Relaxed structures: NbVN2

In NbVN2, every V atom was replaced by Ti, Cr or Mo. Each began in the structure of NbVN2, and the atoms and the lattice relaxed within its symmetry.

NbVN2 (P4/mmm), unstable to distortion according to a learned potential, relaxed in PBEsol (VASP):
{"group": "P4/mmm", "cell": {"a": 3.012, "c": 4.235}, "sites": [["N", "1a", 0, 0, 0], ["N", "1d", 0.5, 0.5, 0.5], ["Nb", "1b", 0, 0, 0.5], ["V", "1c", 0.5, 0.5, 0]]}

NbCrN2 (P4/mmm), held on the lattice of NbVN2, spin-polarized, relaxed in PBEsol (VASP):
{"group": "P4/mmm", "cell": {"a": 3.012, "c": 4.235}, "sites": [["Cr", "1c", 0.5, 0.5, 0], ["N", "1a", 0, 0, 0], ["N", "1d", 0.5, 0.5, 0.5], ["Nb", "1b", 0, 0, 0.5]]}
